Relaxed structures: TaPt14Cu

The amount of Al in TaPt14Cu was varied, by putting it in place of one Pt atom (site 5 of 5) in cells of 32 and 16 atoms. In each cell the atoms and the lattice relaxed.

TaPt14Cu (P4/mmm), relaxed in PBEsol:
{"group": "P4/mmm", "cell": {"a": 5.513, "c": 7.861}, "sites": [["Cu", "1c", 0.5, 0.5, 0], ["Pt", "1b", 0, 0, 0.5], ["Pt", "1d", 0.5, 0.5, 0.5], ["Pt", "2e", 0, 0.5, 0.5], ["Pt", "2f", 0, 0.5, 0], ["Pt", "8r", 0.2502, 0.2502, 0.2433], ["Ta", "1a", 0, 0, 0]]}

TaPt14Cu (P4/mmm), relaxed in r2SCAN+SOC:
{"group": "P4/mmm", "cell": {"a": 5.547, "c": 7.886}, "sites": [["Cu", "1c", 0.5, 0.5, 0], ["Pt", "1b", 0, 0, 0.5], ["Pt", "1d", 0.5, 0.5, 0.5], ["Pt", "2e", 0, 0.5, 0.5], ["Pt", "2f", 0, 0.5, 0], ["Pt", "8r", 0.2501, 0.2501, 0.2429], ["Ta", "1a", 0, 0, 0]]}

TaPt14Cu (P4/mmm), relaxed in HSE06:
{"group": "P4/mmm", "cell": {"a": 5.512, "c": 7.932}, "sites": [["Cu", "1c", 0.5, 0.5, 0], ["Pt", "1b", 0, 0, 0.5], ["Pt", "1d", 0.5, 0.5, 0.5], ["Pt", "2e", 0, 0.5, 0.5], ["Pt", "2f", 0, 0.5, 0], ["Pt", "8r", 0.2496, 0.2496, 0.2423], ["Ta", "1a", 0, 0, 0]]}

TaPt14Cu (P4/mmm), relaxed in HSE12:
{"group": "P4/mmm", "cell": {"a": 5.503, "c": 7.934}, "sites": [["Cu", "1c", 0.5, 0.5, 0], ["Pt", "1b", 0, 0, 0.5], ["Pt", "1d", 0.5, 0.5, 0.5], ["Pt", "2e", 0, 0.5, 0.5], ["Pt", "2f", 0, 0.5, 0], ["Pt", "8r", 0.2493, 0.2493, 0.2419], ["Ta", "1a", 0, 0, 0]]}

Al substituting for Pt (site 5 of 5) in TaPt14Cu (P4/mmm), 3.57% Al, relaxed in r2SCAN:
32
Lattice="-5.5315 5.5315 0 -5.5564 -5.5564 -0.0045 5.5471 0.0156 7.8782" pbc="T T T"
Pt -5.468 -2.868 0.019
Ta -5.557 -0.025 0
Pt -2.79 0.006 0.02
Pt -8.4 0.063 0.019
Pt -5.525 2.741 0.02
Cu -2.755 2.776 0.029
Pt -4.158 -1.45 1.905
Pt -6.941 -1.41 1.853
Pt -1.394 -1.394 1.905
Pt -6.981 1.374 1.905
Pt -4.156 1.375 1.912
Pt -1.291 1.361 1.916
Pt -4.171 4.241 1.916
Al -4.112 -4.112 2.105
Pt -5.553 -2.78 3.922
Pt -2.789 -2.789 3.921
Pt -8.312 -0.022 3.922
Pt -5.551 -0.019 3.914
Pt -2.766 -0.006 3.905
Pt 0.018 0.018 3.929
Pt -5.538 2.766 3.905
Pt -2.754 2.778 3.913
Pt -4.159 1.373 5.907
Pt -1.403 -4.135 5.964
Pt -4.135 -1.403 5.964
Pt -1.395 -1.395 5.986
Pt 1.367 -1.386 5.962
Pt -1.386 1.367 5.962
Pt 1.392 1.392 5.977
Pt -1.374 4.157 5.985
Ta -0.022 5.51 7.806
Cu -2.75 2.781 7.856

Al substituting for Pt (site 5 of 5) in TaPt14Cu (P4/mmm), 3.57% Al, relaxed in PBEsol:
32
Lattice="-5.5038 5.5038 0 -5.5258 -5.5258 -0.0039 5.5176 0.0138 7.8365" pbc="T T T"
Pt -5.45 -2.839 0.017
Ta -5.527 -0.024 0
Pt -2.773 0.006 0.017
Pt -8.343 0.054 0.017
Pt -5.498 2.731 0.017
Cu -2.743 2.761 0.023
Pt -6.907 -1.403 1.859
Pt -4.136 -1.432 1.903
Pt -1.386 -1.386 1.903
Pt -6.936 1.368 1.903
Pt -4.132 1.371 1.908
Pt -1.296 1.356 1.91
Pt -4.147 4.208 1.91
Al -4.088 -4.088 2.075
Pt -5.524 -2.765 3.903
Pt -2.773 -2.773 3.902
Pt -8.269 -0.02 3.903
Pt -5.52 -0.016 3.897
Pt -2.751 -0.007 3.891
Pt 0.016 0.016 3.908
Pt -5.511 2.753 3.891
Pt -2.743 2.76 3.896
Pt -1.394 -4.117 5.926
Pt -4.117 -1.394 5.926
Pt -1.387 -1.387 5.946
Pt 1.365 -1.38 5.924
Pt -4.136 1.367 5.881
Pt -1.38 1.365 5.924
Pt 1.384 1.384 5.935
Pt -1.37 4.134 5.945
Cu -2.738 2.765 7.82
Ta -0.022 5.482 7.771

Al substituting for Pt (site 5 of 5) in TaPt14Cu (P4/mmm), 3.57% Al, relaxed in r2SCAN+SOC:
32
Lattice="-5.5324 5.5324 0 -5.5559 -5.5559 -0.0061 5.5484 0.016 7.8707" pbc="T T T"
Pt -5.471 -2.864 0.02
Ta -5.557 -0.025 -0.003
Pt -2.788 0.004 0.016
Pt -8.396 0.061 0.02
Pt -5.528 2.744 0.016
Cu -2.757 2.776 0.026
Pt -6.943 -1.411 1.857
Pt -4.157 -1.443 1.906
Pt -1.393 -1.393 1.907
Pt -6.975 1.375 1.906
Pt -4.155 1.378 1.912
Pt -1.297 1.36 1.916
Pt -4.172 4.235 1.916
Al -4.113 -4.113 2.09
Pt -5.55 -2.781 3.915
Pt -2.786 -2.786 3.917
Pt -8.313 -0.018 3.915
Pt -5.55 -0.018 3.911
Pt -2.766 -0.005 3.905
Pt 0.016 0.016 3.927
Pt -5.537 2.766 3.905
Pt -2.755 2.777 3.91
Pt -4.156 1.376 5.906
Pt -1.401 -4.137 5.954
Pt -4.137 -1.401 5.954
Pt -1.393 -1.393 5.977
Pt 1.371 -1.384 5.953
Pt -1.384 1.371 5.953
Pt 1.394 1.394 5.967
Pt -1.375 4.157 5.972
Cu -2.751 2.782 7.849
Ta -0.021 5.511 7.8

Al substituting for Pt (site 5 of 5) in TaPt14Cu (P4/mmm), 3.57% Al, relaxed in HSE06:
32
Lattice="-5.5147 5.5147 0 -5.5416 -5.5416 -0.0036 5.5307 0.016 7.8647" pbc="T T T"
Pt -5.456 -2.864 0.021
Cu -8.284 -2.77 0.032
Ta -5.54 -0.026 0.001
Pt -2.784 0.004 0.025
Pt -8.378 0.059 0.021
Pt -5.511 2.731 0.025
Pt -4.154 -1.454 1.899
Pt -6.914 -1.399 1.856
Pt -1.393 -1.393 1.894
Pt -6.968 1.361 1.899
Pt -4.147 1.367 1.904
Pt -1.279 1.357 1.915
Pt -4.157 4.236 1.915
Al -4.102 -4.102 2.12
Pt -5.537 -2.772 3.921
Pt -2.781 -2.781 3.917
Pt -8.287 -0.022 3.921
Pt -5.536 -0.021 3.911
Pt -2.759 -0.006 3.881
Pt 0.021 0.021 3.921
Pt -5.521 2.756 3.881
Pt -2.743 2.771 3.906
Pt -4.15 1.365 5.89
Pt -1.397 -4.118 5.96
Pt -4.118 -1.397 5.96
Pt -1.391 -1.391 5.966
Pt 1.35 -1.379 5.952
Pt -1.379 1.35 5.952
Pt 1.39 1.39 5.98
Pt -1.367 4.148 5.977
Cu -2.746 2.769 7.834
Ta -0.024 5.49 7.785

Al substituting for Pt (site 5 of 5) in TaPt14Cu (P4/mmm), 3.57% Al, relaxed in HSE12:
32
Lattice="-5.5047 5.5047 0 -5.5375 -5.5375 -0.0015 5.5221 0.0175 7.8597" pbc="T T T"
Pt -5.448 -2.865 0.025
Cu -8.273 -2.769 0.037
Ta -5.533 -0.028 0.003
Pt -2.781 0.001 0.027
Pt -8.37 0.056 0.025
Pt -5.504 2.724 0.027
Pt -4.151 -1.458 1.896
Pt -6.902 -1.398 1.857
Pt -1.395 -1.395 1.889
Pt -6.963 1.353 1.896
Pt -4.142 1.363 1.898
Pt -1.274 1.355 1.915
Pt -4.15 4.231 1.915
Al -4.101 -4.101 2.129
Pt -5.532 -2.77 3.923
Pt -2.78 -2.78 3.917
Pt -8.274 -0.027 3.923
Pt -5.529 -0.025 3.911
Pt -2.756 -0.011 3.871
Pt 0.022 0.022 3.918
Pt -5.515 2.748 3.871
Pt -2.739 2.766 3.904
Pt -4.146 1.359 5.885
Pt -1.397 -4.11 5.963
Pt -4.11 -1.397 5.963
Pt -1.391 -1.391 5.963
Pt 1.34 -1.377 5.951
Pt -1.377 1.34 5.951
Pt 1.389 1.389 5.982
Pt -1.363 4.142 5.976
Cu -2.743 2.762 7.824
Ta -0.024 5.481 7.778

Al substituting for Pt (site 5 of 5) in TaPt14Cu (P4/mmm), 7.14% Al, relaxed in r2SCAN:
16
Lattice="5.5162 0.0529 0.0076 0.0529 5.5162 0.0076 0.0108 0.0108 7.9418" pbc="T T T"
Cu 2.83 2.83 0.018
Pt 2.65 0.15 0.061
Pt 0.15 2.65 0.061
Pt 4.209 1.398 1.943
Pt 1.398 4.209 1.943
Pt 4.165 4.165 1.885
Al 1.448 1.448 2.112
Pt 2.773 2.773 3.928
Pt 5.534 2.824 3.937
Pt 2.824 5.534 3.937
Pt 0.016 0.016 3.954
Pt 1.386 1.386 5.963
Pt 4.133 1.43 6.022
Pt 1.43 4.133 6.022
Pt 4.174 4.174 6.056
Ta 5.508 5.508 7.871

Al substituting for Pt (site 5 of 5) in TaPt14Cu (P4/mmm), 7.14% Al, relaxed in PBEsol:
16
Lattice="5.4938 0.0458 0.0053 0.0458 5.4938 0.0053 0.0075 0.0075 7.8804" pbc="T T T"
Pt 2.655 0.125 0.049
Pt 0.125 2.655 0.049
Cu 2.806 2.806 0.015
Pt 4.186 1.388 1.931
Pt 4.142 4.142 1.882
Pt 1.388 4.186 1.931
Al 1.444 1.444 2.078
Pt 0.013 0.013 3.926
Pt 2.757 2.757 3.903
Pt 5.506 2.804 3.911
Pt 2.804 5.506 3.911
Pt 1.379 1.379 5.921
Pt 4.114 1.418 5.965
Pt 1.418 4.114 5.965
Pt 4.15 4.15 5.998
Ta 5.483 5.483 7.812

Al substituting for Pt (site 5 of 5) in TaPt14Cu (P4/mmm), 7.14% Al, relaxed in r2SCAN+SOC:
16
Lattice="5.5217 0.0458 0.007 0.0458 5.5217 0.007 0.01 0.01 7.9141" pbc="T T T"
Cu 2.821 2.821 0.015
Pt 2.661 0.134 0.057
Pt 0.134 2.661 0.057
Pt 4.207 1.396 1.938
Pt 1.396 4.207 1.938
Pt 4.162 4.162 1.882
Al 1.448 1.448 2.101
Pt 0.013 0.013 3.939
Pt 2.774 2.774 3.914
Pt 5.538 2.818 3.927
Pt 2.818 5.538 3.927
Pt 1.389 1.389 5.948
Pt 4.137 1.427 5.996
Pt 1.427 4.137 5.996
Pt 4.172 4.172 6.032
Ta 5.512 5.512 7.845

Al substituting for Pt (site 5 of 5) in TaPt14Cu (P4/mmm), 7.14% Al, relaxed in HSE06:
16
Lattice="5.4906 0.0499 0.0106 0.0499 5.4906 0.0106 0.0149 0.0149 7.9617" pbc="T T T"
Cu 2.816 2.816 0.02
Pt 2.633 0.144 0.066
Pt 0.144 2.633 0.066
Pt 4.146 4.146 1.892
Pt 4.191 1.387 1.952
Pt 1.387 4.191 1.952
Al 1.445 1.445 2.126
Pt 2.765 2.765 3.945
Pt 5.512 2.813 3.948
Pt 2.813 5.512 3.948
Pt 0.021 0.021 3.963
Pt 1.382 1.382 5.983
Pt 4.119 1.419 6.04
Pt 1.419 4.119 6.04
Pt 4.157 4.157 6.07
Ta 5.479 5.479 7.892

Al substituting for Pt (site 5 of 5) in TaPt14Cu (P4/mmm), 7.14% Al, relaxed in HSE12:
16
Lattice="5.4806 0.0491 0.0122 0.0491 5.4806 0.0122 0.0172 0.0172 7.9672" pbc="T T T"
Cu 2.813 2.813 0.022
Pt 2.625 0.147 0.069
Pt 0.147 2.625 0.069
Pt 4.139 4.139 1.891
Pt 4.183 1.384 1.954
Pt 1.384 4.183 1.954
Al 1.443 1.443 2.132
Pt 2.763 2.763 3.95
Pt 0.022 0.022 3.965
Pt 5.504 2.808 3.951
Pt 2.808 5.504 3.951
Pt 1.381 1.381 5.986
Pt 4.113 1.417 6.049
Pt 1.417 4.113 6.049
Pt 4.151 4.151 6.077
Ta 5.468 5.468 7.9
